Relaxed structures: Y2TaNbO8

One point defect at a time was put into Y2TaNbO8: O vacancy (site 3 of 4); Nb-on-Y antisite (site 1 of 2); Y vacancy (site 2 of 2). The perfect cell has 24 atoms. Its lattice was held, and the atoms relaxed.

A neutral O vacancy (site 3 of 4) in Y2TaNbO8 (C2), 24-atom cell, relaxed in PBEsol (VASP):
23
Lattice="-0.1619 -5.4498 -3.8216 -0.1619 5.4498 -3.8216 6.9591 0 0.0372" pbc="T T T"
O 3.298 -0.262 -5.877
Ta 1.623 1.161 -5.737
Y 5.03 1.4 -5.699
O 6.453 -0.462 -5.52
O 3.59 -3.133 -5.38
O 0.184 2.308 -5.395
O 4.724 3.146 -4.169
O 1.254 -2.308 -4.126
O 1.674 0.352 -3.982
O 5.143 -5.125 -3.937
Y 3.309 -1.404 -3.841
Nb 6.769 -1.166 -3.791
Y -0.153 4.027 -3.825
Nb 3.337 4.321 -3.826
O 1.484 -5.073 -3.639
O 4.922 0.349 -3.642
O 5.354 -2.312 -3.381
O 1.932 3.177 -3.429
O 6.553 2.297 -2.218
O -0.022 -0.323 -2.07
Ta 5.153 1.108 -1.888
Y 1.664 1.422 -1.911
O 3.295 -0.353 -1.752

A neutral Nb-on-Y antisite (site 1 of 2) in Y2TaNbO8 (C2), 24-atom cell, spin-polarized, relaxed in PBEsol (VASP):
24
Lattice="-0.1619 -5.4498 -3.8216 -0.1619 5.4498 -3.8216 6.9591 0 0.0372" pbc="T T T"
O 3.3 -0.381 -5.798
Ta 1.496 1.087 -5.71
Y 4.95 1.432 -5.702
O 6.691 -0.294 -5.546
O 0.101 2.32 -5.418
O 3.611 -3.115 -5.25
O 1.35 -2.232 -4.206
O 4.706 3.132 -4.121
O 5.111 -5.118 -3.92
O 1.771 0.294 -3.936
Nb 3.318 -1.465 -3.803
Nb -0.162 -1.141 -3.822
Y -0.162 4.023 -3.822
Nb 3.318 4.334 -3.803
O 1.524 -5.118 -3.686
O 4.864 0.294 -3.67
O 1.929 3.132 -3.485
O 5.285 -2.232 -3.4
O 3.024 -3.115 -2.356
O 6.535 2.32 -2.188
O -0.056 -0.294 -2.06
Ta 5.139 1.087 -1.896
Y 1.685 1.432 -1.904
O 3.335 -0.381 -1.808

A neutral Y vacancy (site 2 of 2) in Y2TaNbO8 (C2), 24-atom cell, spin-polarized, relaxed in PBEsol (VASP):
23
Lattice="-0.1619 -5.4498 -3.8216 -0.1619 5.4498 -3.8216 6.9591 0 0.0372" pbc="T T T"
O 1.399 0.231 -7.435
O 3.304 -0.313 -5.811
Ta 1.497 1.107 -5.723
Y 4.976 1.419 -5.704
O 6.649 -0.313 -5.597
O 3.814 -2.976 -5.432
O 0.085 2.305 -5.396
O 4.752 3.169 -4.179
O 1.232 -2.314 -4.034
O 1.595 0.231 -4.011
O 5.198 -5.11 -3.876
Nb -0.152 -1.147 -3.894
Y -0.118 4.05 -3.873
Y 3.274 -1.4 -3.751
O 4.917 0.339 -3.712
Nb 3.307 4.302 -3.73
O 1.924 3.136 -3.591
O 5.363 -2.281 -3.408
O 3.071 -3.145 -2.229
O 6.3 2.473 -2.156
O 6.782 -0.346 -2.083
Ta 5.138 0.952 -1.883
O 3.494 -0.346 -1.683
